Relaxed structures: InGaAl2N4

In InGaAl2N4, one N atom in 16 was replaced by C, O or P. All runs used one cell of 32 atoms, in which the atoms and the lattice relaxed.

InGaAl2N4 (P-42c), relaxed in r2SCAN+D3(BJ):
{"group": "P-42c", "cell": {"a": 4.554, "c": 9.011}, "sites": [["Al", "2d", 0, 0.5, 0.25], ["Al", "2f", 0.5, 0.5, 0], ["Ga", "2e", 0, 0, 0], ["In", "2b", 0, 0.5, 0.75], ["N", "8n", 0.232, 0.2794, 0.3824]]}

InGaAl2N4 (P-42c), relaxed in HISS:
{"group": "P-42c", "cell": {"a": 4.532, "c": 8.992}, "sites": [["Al", "2d", 0, 0.5, 0.25], ["Al", "2f", 0.5, 0.5, 0], ["Ga", "2e", 0, 0, 0], ["In", "2b", 0, 0.5, 0.75], ["N", "8n", 0.2327, 0.2773, 0.3819]]}

C substituting for N in InGaAl2N4 (P-42c), 1 in 16, spin-polarized, relaxed in r2SCAN:
32
Lattice="-4.5726 -4.5998 0.0106 -4.5465 4.5736 0.0239 0.0474 4.5734 -9.0961" pbc="T T T"
Al -2.24 2.287 -9.089
Ga -4.517 4.575 -9.058
Ga 0.036 4.569 -9.088
Al -2.246 6.853 -9.059
N -3.243 1.043 -8.046
N -5.798 3.496 -8.009
N -1.231 3.505 -8.021
N -3.255 5.637 -7.989
In -4.512 2.256 -6.833
Al -6.796 4.564 -6.811
Al -2.237 4.561 -6.809
In -4.516 6.859 -6.774
N -5.788 1.042 -5.626
N -7.816 3.525 -5.615
N -3.236 3.465 -5.635
N -5.791 5.615 -5.599
Al -6.781 2.304 -4.572
Ga -4.535 -0.015 -4.536
Al -2.247 2.257 -4.542
Ga -4.497 4.523 -4.54
N -5.609 -1.298 -3.454
C -8.076 1.288 -3.489
N -3.474 1.257 -3.462
N -5.582 3.277 -3.47
In -2.249 -0.028 -2.272
Al -4.548 2.263 -2.271
Al -4.573 -2.285 -2.172
In -6.853 -0.049 -2.211
N -5.625 1.271 -1.061
N -3.504 -1.249 -1.025
N -1.082 1.281 -1.03
N -3.513 3.278 -1.044

C substituting for N in InGaAl2N4 (P-42c), 1 in 16, spin-polarized, relaxed in PBEsol (doubtful):
32
Lattice="-4.5629 -4.568 0.0017 -4.5386 4.5436 0.0109 0.0244 4.5468 -9.1735" pbc="T T T"
Al -2.249 2.27 -9.171
Ga -4.52 9.08 -9.159
Ga -4.525 4.553 -9.143
Al -2.263 6.814 -9.142
N -3.266 1.038 -8.126
N -5.798 3.474 -8.09
N -1.244 3.483 -8.089
N -3.265 5.604 -8.058
In -4.52 2.248 -6.905
Al -6.808 4.538 -6.897
Al -2.248 4.536 -6.875
In -4.529 6.818 -6.848
N -5.78 1.032 -5.686
N -7.816 3.498 -5.682
N -3.26 3.456 -5.686
N -5.816 5.586 -5.679
Ga -4.531 -0.012 -4.584
Al -6.784 2.277 -4.632
Al -2.264 2.251 -4.587
Ga -4.53 4.526 -4.613
N -5.593 -1.295 -3.5
C -8.066 1.246 -3.522
N -3.478 1.251 -3.499
N -5.591 3.264 -3.506
In -6.843 -0.008 -2.258
In -2.262 -0.02 -2.29
Al -4.538 2.257 -2.29
Al -4.571 -2.279 -2.192
N -5.594 1.258 -1.066
N -3.489 3.263 -1.063
N -3.494 -1.247 -1.042
N -1.085 1.259 -1.041

C substituting for N in InGaAl2N4 (P-42c), 1 in 16, spin-polarized, relaxed in r2SCAN+D3(BJ):
32
Lattice="-4.559 -4.5864 0.0106 -4.5327 4.56 0.0244 0.0481 4.5594 -9.0663" pbc="T T T"
Al -2.233 2.28 -9.059
Ga 0.037 4.555 -9.059
Ga -4.503 4.562 -9.028
Al -2.239 6.832 -9.029
N -3.232 1.039 -8.021
N -5.78 3.485 -7.983
N -1.226 3.494 -7.995
N -3.245 5.62 -7.963
In -4.498 2.248 -6.811
Al -2.229 4.547 -6.787
Al -6.774 4.55 -6.788
In -4.502 6.838 -6.75
N -5.77 1.038 -5.607
N -7.791 3.515 -5.595
N -3.225 3.454 -5.617
N -5.772 5.597 -5.578
Al -6.76 2.296 -4.556
Ga -4.521 -0.015 -4.52
Al -2.239 2.25 -4.526
Ga -4.482 4.508 -4.524
C -8.052 1.285 -3.476
N -3.463 1.253 -3.451
N -5.564 3.266 -3.458
N -5.592 -1.295 -3.444
In -2.242 -0.029 -2.264
Al -4.534 2.255 -2.262
Al -4.559 -2.278 -2.165
In -6.835 -0.048 -2.207
N -5.609 1.268 -1.057
N -3.494 -1.246 -1.021
N -1.078 1.277 -1.026
N -3.503 3.268 -1.041

O substituting for N in InGaAl2N4 (P-42c), 1 in 16, relaxed in r2SCAN:
32
Lattice="-4.5803 -4.5951 -0.0006 -4.5741 4.5889 -0.0057 -0.0032 4.597 -9.0534" pbc="T T T"
Al -6.864 6.884 -9.057
Ga -4.57 9.178 -9.056
Ga -4.577 4.594 -9.048
Al -2.286 6.882 -9.049
N -3.297 1.064 -7.991
N -5.858 3.521 -7.992
N -1.284 3.53 -7.986
N -3.293 5.654 -7.989
In -4.581 2.283 -6.8
Al -6.868 4.59 -6.804
Al -2.291 4.593 -6.793
In -4.575 6.889 -6.802
N -5.879 1.066 -5.58
N -7.879 3.53 -5.601
N -3.297 3.527 -5.59
N -5.85 5.651 -5.594
Al -6.853 2.329 -4.556
Ga -4.621 4.528 -4.57
Ga -4.582 0.008 -4.523
Al -2.29 2.293 -4.519
N -5.626 -1.299 -3.469
N -3.518 1.285 -3.467
O -8.098 1.398 -3.49
N -5.653 3.298 -3.453
In -6.863 -0.027 -2.254
In -2.295 0.012 -2.257
Al -4.576 2.285 -2.265
Al -4.588 -2.268 -2.242
N -3.509 -1.287 -1.066
N -5.639 1.274 -1.07
N -1.044 1.28 -1.073
N -3.519 3.288 -1.059

O substituting for N in InGaAl2N4 (P-42c), 1 in 16, relaxed in PBEsol:
32
Lattice="-4.5788 -4.5903 -0.0013 -4.5721 4.5836 -0.0051 -0.003 4.5908 -9.0673" pbc="T T T"
Ga -4.575 4.587 -9.062
Al -6.861 6.877 -9.07
Al -2.285 6.875 -9.063
Ga -4.57 9.169 -9.069
N -3.301 1.063 -8.003
N -5.852 3.516 -8.004
N -1.279 3.525 -8
N -3.296 5.648 -8.003
In -4.58 2.281 -6.809
Al -6.866 4.584 -6.813
Al -2.29 4.588 -6.805
In -4.574 6.882 -6.812
N -5.872 1.063 -5.59
N -7.88 3.523 -5.608
N -3.3 3.523 -5.599
N -5.845 5.647 -5.604
Al -6.849 2.323 -4.562
Ga -4.623 4.522 -4.581
Ga -4.58 0.006 -4.532
Al -2.289 2.291 -4.528
N -5.625 -1.294 -3.475
N -3.516 1.279 -3.472
O -8.093 1.375 -3.491
N -5.651 3.299 -3.458
In -6.85 -0.032 -2.251
In -2.294 0.011 -2.261
Al -4.574 2.284 -2.269
Al -4.586 -2.269 -2.245
N -3.507 -1.282 -1.068
N -5.637 1.271 -1.071
N -1.047 1.275 -1.075
N -3.516 3.293 -1.064

O substituting for N in InGaAl2N4 (P-42c), 1 in 16, relaxed in r2SCAN+D3(BJ):
32
Lattice="-4.5658 -4.5808 0.0001 -4.5602 4.5752 -0.006 -0.0031 4.5841 -9.0252" pbc="T T T"
Ga -4.563 4.581 -9.02
Al -6.842 6.864 -9.03
Al -2.279 6.862 -9.021
Ga -4.556 9.151 -9.028
N -3.286 1.061 -7.965
N -5.839 3.512 -7.967
N -1.28 3.52 -7.962
N -3.282 5.637 -7.965
In -4.566 2.277 -6.778
Al -6.846 4.578 -6.782
Al -2.284 4.58 -6.773
In -4.561 6.869 -6.781
N -5.861 1.064 -5.562
N -7.855 3.522 -5.583
N -3.287 3.517 -5.572
N -5.83 5.635 -5.575
Ga -4.605 4.517 -4.553
Ga -4.568 0.009 -4.508
Al -6.832 2.324 -4.542
Al -2.282 2.287 -4.505
N -5.608 -1.294 -3.458
N -3.507 1.282 -3.457
O -8.076 1.396 -3.482
N -5.635 3.289 -3.442
In -2.288 0.012 -2.25
Al -4.562 2.278 -2.258
Al -4.573 -2.261 -2.235
In -6.844 -0.026 -2.249
N -3.497 -1.283 -1.062
N -5.622 1.269 -1.067
N -1.04 1.276 -1.069
N -3.508 3.277 -1.055

O substituting for N in InGaAl2N4 (P-42c), 1 in 16, relaxed in HSE06:
32
Lattice="-4.5737 -4.5849 -0.0018 -4.568 4.5792 -0.005 -0.0039 4.5853 -9.0516" pbc="T T T"
Ga -9.14 4.574 -9.056
Al -6.856 6.869 -9.055
Ga -4.57 4.583 -9.046
Al -2.285 6.866 -9.047
N -3.297 1.062 -7.988
N -5.847 3.511 -7.988
N -1.28 3.52 -7.983
N -3.294 5.644 -7.985
In -4.574 2.277 -6.799
Al -6.86 4.58 -6.803
Al -2.289 4.584 -6.792
In -4.57 6.874 -6.801
N -5.867 1.065 -5.582
N -7.872 3.517 -5.6
N -3.298 3.518 -5.589
N -5.84 5.643 -5.596
Al -6.844 2.321 -4.554
Ga -4.619 4.52 -4.573
Ga -4.574 0.008 -4.523
Al -2.289 2.287 -4.519
N -5.62 -1.294 -3.468
N -3.511 1.28 -3.464
O -8.084 1.373 -3.481
N -5.646 3.296 -3.452
In -2.292 0.012 -2.258
Al -4.569 2.282 -2.266
Al -4.581 -2.267 -2.242
In -6.841 -0.033 -2.248
N -3.502 -1.282 -1.07
N -5.634 1.27 -1.074
N -1.047 1.274 -1.075
N -3.51 3.29 -1.065

P substituting for N in InGaAl2N4 (P-42c), 1 in 16, relaxed in r2SCAN:
32
Lattice="-4.6451 -4.6405 0.0064 -4.634 4.6294 0.0278 0.0396 4.6136 -9.1222" pbc="T T T"
Ga -4.578 4.666 -9.033
Al -2.33 6.91 -9.034
N -3.303 1.042 -8.139
N -5.902 3.54 -8.034
N -1.261 3.539 -8.04
N -3.32 5.703 -7.945
In -4.563 2.259 -6.937
Al -6.947 4.639 -6.884
Al -2.273 4.603 -6.825
In -4.62 6.946 -6.776
N -5.836 1.057 -5.691
N -3.312 3.475 -5.692
N -7.949 3.596 -5.666
N -5.961 5.689 -5.665
Al -6.773 2.41 -4.719
Ga -4.706 4.475 -4.699
Al -2.304 2.291 -4.553
Ga -4.611 -0.014 -4.543
N -5.716 -1.302 -3.459
P -8.195 1.251 -3.457
N -3.538 1.273 -3.469
N -5.684 3.308 -3.481
In -2.297 -0.027 -2.289
Al -4.616 2.291 -2.262
Al -4.78 -2.197 -2.063
In -6.862 -0.115 -2.085
N -3.571 -1.222 -0.993
N -5.67 1.309 -1.006
N -1.159 1.292 -0.988
N -3.583 3.285 -0.999
Al -2.308 -2.301 -0.008
Ga -4.657 4.609 0.019

P substituting for N in InGaAl2N4 (P-42c), 1 in 16, relaxed in PBEsol:
32
Lattice="-4.641 -4.6371 0.0061 -4.63 4.6261 0.0273 0.0387 4.6107 -9.1332" pbc="T T T"
Ga -4.574 4.663 -9.043
Al -2.329 6.905 -9.044
N -3.305 1.042 -8.153
N -5.893 3.536 -8.044
N -1.257 3.534 -8.05
N -3.322 5.701 -7.951
In -4.559 2.256 -6.944
Al -6.942 4.636 -6.895
Al -2.271 4.599 -6.831
In -4.617 6.941 -6.783
N -5.826 1.056 -5.697
N -3.312 3.471 -5.698
N -7.948 3.596 -5.673
N -5.954 5.686 -5.672
Al -6.766 2.412 -4.73
Ga -4.703 4.471 -4.707
Al -2.3 2.289 -4.556
Ga -4.607 -0.015 -4.546
N -5.711 -1.298 -3.465
P -8.191 1.256 -3.463
N -3.533 1.268 -3.474
N -5.68 3.309 -3.483
In -2.295 -0.029 -2.294
Al -4.612 2.288 -2.266
Al -4.78 -2.191 -2.061
In -6.86 -0.112 -2.092
N -3.565 -1.215 -0.995
N -5.665 1.303 -1.009
N -1.161 1.283 -0.989
N -3.579 3.285 -1.002
Al -6.936 2.327 0.017
Ga -4.654 4.605 0.016

P substituting for N in InGaAl2N4 (P-42c), 1 in 16, relaxed in r2SCAN+D3(BJ):
32
Lattice="-4.6312 -4.6264 0.0063 -4.62 4.6153 0.028 0.0397 4.5993 -9.0902" pbc="T T T"
Ga -4.564 4.652 -9.001
Al -2.323 6.889 -9.001
N -3.293 1.038 -8.113
N -5.884 3.53 -8.006
N -1.258 3.528 -8.012
N -3.31 5.686 -7.915
In -4.549 2.251 -6.914
Al -6.926 4.624 -6.861
Al -2.266 4.589 -6.8
In -4.607 6.925 -6.75
N -5.818 1.053 -5.671
N -3.302 3.464 -5.672
N -7.925 3.586 -5.645
N -5.944 5.672 -5.644
Al -6.752 2.403 -4.704
Ga -4.692 4.461 -4.684
Ga -4.597 -0.015 -4.526
Al -2.297 2.284 -4.536
N -3.527 1.269 -3.457
N -5.667 3.297 -3.468
N -5.699 -1.298 -3.448
P -8.171 1.247 -3.445
In -2.29 -0.028 -2.282
Al -4.602 2.284 -2.254
Al -4.766 -2.19 -2.055
In -6.841 -0.114 -2.076
N -3.56 -1.217 -0.989
N -5.653 1.305 -1.002
N -1.156 1.287 -0.983
N -3.573 3.274 -0.995
Al -2.301 -2.293 -0.009
Ga -4.644 4.595 0.018

P substituting for N in InGaAl2N4 (P-42c), 1 in 16, relaxed in HISS:
32
Lattice="-4.6089 -4.6053 0.0059 -4.5978 4.5942 0.0266 0.0378 4.5792 -9.0745" pbc="T T T"
Ga -4.543 4.629 -8.987
Al -2.312 6.856 -8.987
N -3.289 1.038 -8.092
N -5.847 3.509 -7.99
N -1.243 3.508 -7.994
N -3.304 5.663 -7.901
In -4.529 2.241 -6.899
Al -6.894 4.603 -6.85
Al -2.256 4.569 -6.789
In -4.584 6.893 -6.742
N -5.783 1.053 -5.665
N -3.298 3.446 -5.666
N -7.897 3.566 -5.642
N -5.905 5.648 -5.641
Al -6.721 2.395 -4.697
Ga -4.672 4.442 -4.676
Ga -4.576 -0.014 -4.519
Al -2.286 2.274 -4.529
N -5.646 3.294 -3.461
N -5.674 -1.282 -3.435
P -8.131 1.243 -3.439
N -3.508 1.254 -3.449
In -2.281 -0.026 -2.277
Al -4.582 2.274 -2.251
In -6.811 -0.112 -2.078
Al -4.743 -2.18 -2.049
N -3.538 -1.204 -0.992
N -5.628 1.287 -1.004
N -1.152 1.271 -0.988
N -3.549 3.269 -0.998
Al -6.887 2.309 0.019
Ga -4.62 4.573 0.017

P substituting for N in InGaAl2N4 (P-42c), 1 in 16, relaxed in HSE06:
32
Lattice="-4.6365 -4.6325 0.0064 -4.6255 4.6215 0.0276 0.0393 4.606 -9.1189" pbc="T T T"
Ga -4.569 4.658 -9.03
Al -2.325 6.898 -9.03
N -3.301 1.043 -8.134
N -5.886 3.531 -8.029
N -1.255 3.53 -8.035
N -3.318 5.696 -7.939
In -4.554 2.254 -6.933
Al -6.934 4.63 -6.883
Al -2.269 4.595 -6.822
In -4.611 6.934 -6.774
N -5.821 1.058 -5.691
N -3.31 3.467 -5.692
N -7.938 3.589 -5.667
N -5.946 5.681 -5.665
Al -6.76 2.408 -4.72
Ga -4.699 4.466 -4.699
Al -2.299 2.287 -4.55
Ga -4.603 -0.015 -4.54
N -5.708 -1.296 -3.453
P -8.18 1.254 -3.455
N -3.529 1.267 -3.466
N -5.677 3.307 -3.477
In -2.294 -0.027 -2.289
Al -4.608 2.287 -2.261
Al -4.773 -2.192 -2.058
In -6.852 -0.113 -2.087
N -3.561 -1.216 -0.995
N -5.662 1.301 -1.008
N -1.159 1.284 -0.99
N -3.573 3.282 -1.001
Al -6.929 2.324 0.02
Ga -4.648 4.601 0.018
